Relaxed structures: TiS2

Hydrostatic pressure was applied to TiS2. The atoms and the lattice relaxed at each pressure.

TiS2 (P42/mnm), relaxed in vdW-DF3-opt2 (Quantum ESPRESSO):
{"group": "P4_2/mnm", "cell": {"a": 5.849, "c": 3.386}, "sites": [["S", "4f", 0.1996, 0.8004, 0.5], ["Ti", "2a", 0, 0, 0]]}

TiS2 (P42/mnm), relaxed in optB86b-vdW (VASP):
{"group": "P4_2/mnm", "cell": {"a": 5.855, "c": 3.387}, "sites": [["S", "4f", 0.1996, 0.8004, 0.5], ["Ti", "2a", 0, 0, 0]]}

TiS2 (P42/mnm), at 2 GPa, relaxed in r2SCAN (our DFT code):
{"group": "P4_2/mnm", "cell": {"a": 5.821, "c": 3.402}, "sites": [["S", "4f", 0.1985, 0.8015, 0.5], ["Ti", "2a", 0, 0, 0]]}

TiS2 (P42/mnm), at 2 GPa, relaxed in PBEsol (our DFT code):
{"group": "P4_2/mnm", "cell": {"a": 5.794, "c": 3.313}, "sites": [["S", "4f", 0.2013, 0.7987, 0.5], ["Ti", "2a", 0, 0, 0]]}

TiS2 (P42/mnm), at 2 GPa, relaxed in HSE06 (our DFT code):
{"group": "P4_2/mnm", "cell": {"a": 5.806, "c": 3.387}, "sites": [["S", "4f", 0.1975, 0.8025, 0.5], ["Ti", "2a", 0, 0, 0]]}

TiS2 (P42/mnm), at 2 GPa, relaxed in HISS (our DFT code):
{"group": "P4_2/mnm", "cell": {"a": 5.771, "c": 3.406}, "sites": [["S", "4f", 0.1966, 0.8034, 0.5], ["Ti", "2a", 0, 0, 0]]}

TiS2 (P42/mnm), at 2 GPa, relaxed in LDA (CP2K):
{"group": "P4_2/mnm", "cell": {"a": 5.742, "c": 3.278}, "sites": [["S", "4f", 0.2018, 0.7982, 0.5], ["Ti", "2a", 0, 0, 0]]}

TiS2 (P42/mnm), at 4 GPa, relaxed in r2SCAN (our DFT code):
{"group": "P4_2/mnm", "cell": {"a": 5.783, "c": 3.381}, "sites": [["S", "4f", 0.1995, 0.8005, 0.5], ["Ti", "2a", 0, 0, 0]]}

TiS2 (P42/mnm), at 4 GPa, relaxed in PBEsol (our DFT code):
{"group": "P4_2/mnm", "cell": {"a": 5.759, "c": 3.29}, "sites": [["S", "4f", 0.2022, 0.7978, 0.5], ["Ti", "2a", 0, 0, 0]]}

TiS2 (P42/mnm), at 4 GPa, relaxed in HSE06 (our DFT code):
{"group": "P4_2/mnm", "cell": {"a": 5.768, "c": 3.368}, "sites": [["S", "4f", 0.1984, 0.8016, 0.5], ["Ti", "2a", 0, 0, 0]]}

TiS2 (P42/mnm), at 4 GPa, relaxed in HISS (our DFT code):
{"group": "P4_2/mnm", "cell": {"a": 5.735, "c": 3.388}, "sites": [["S", "4f", 0.1974, 0.8026, 0.5], ["Ti", "2a", 0, 0, 0]]}

TiS2 (P42/mnm), at 4 GPa, relaxed in LDA (CP2K):
{"group": "P4_2/mnm", "cell": {"a": 5.711, "c": 3.258}, "sites": [["S", "4f", 0.2026, 0.7974, 0.5], ["Ti", "2a", 0, 0, 0]]}

TiS2 (P42/mnm), at 6 GPa, relaxed in r2SCAN (our DFT code):
{"group": "P4_2/mnm", "cell": {"a": 5.749, "c": 3.361}, "sites": [["S", "4f", 0.2003, 0.7997, 0.5], ["Ti", "2a", 0, 0, 0]]}

TiS2 (P42/mnm), at 6 GPa, relaxed in PBEsol (our DFT code):
{"group": "P4_2/mnm", "cell": {"a": 5.729, "c": 3.268}, "sites": [["S", "4f", 0.203, 0.797, 0.5], ["Ti", "2a", 0, 0, 0]]}

TiS2 (P42/mnm), at 6 GPa, relaxed in vdW-DF3-opt2 (Quantum ESPRESSO):
{"group": "P4_2/mnm", "cell": {"a": 5.74, "c": 3.317}, "sites": [["S", "4f", 0.2023, 0.7977, 0.5], ["Ti", "2a", 0, 0, 0]]}

TiS2 (P42/mnm), at 6 GPa, relaxed in optB86b-vdW (VASP):
{"group": "P4_2/mnm", "cell": {"a": 5.747, "c": 3.317}, "sites": [["S", "4f", 0.2023, 0.7977, 0.5], ["Ti", "2a", 0, 0, 0]]}

TiS2 (P42/mnm), at 6 GPa, relaxed in HSE06 (our DFT code):
{"group": "P4_2/mnm", "cell": {"a": 5.734, "c": 3.349}, "sites": [["S", "4f", 0.1992, 0.8008, 0.5], ["Ti", "2a", 0, 0, 0]]}

TiS2 (P42/mnm), at 6 GPa, relaxed in HISS (our DFT code):
{"group": "P4_2/mnm", "cell": {"a": 5.703, "c": 3.371}, "sites": [["S", "4f", 0.1981, 0.8019, 0.5], ["Ti", "2a", 0, 0, 0]]}

TiS2 (P42/mnm), at 6 GPa, relaxed in LDA (CP2K):
{"group": "P4_2/mnm", "cell": {"a": 5.682, "c": 3.238}, "sites": [["S", "4f", 0.2033, 0.7967, 0.5], ["Ti", "2a", 0, 0, 0]]}
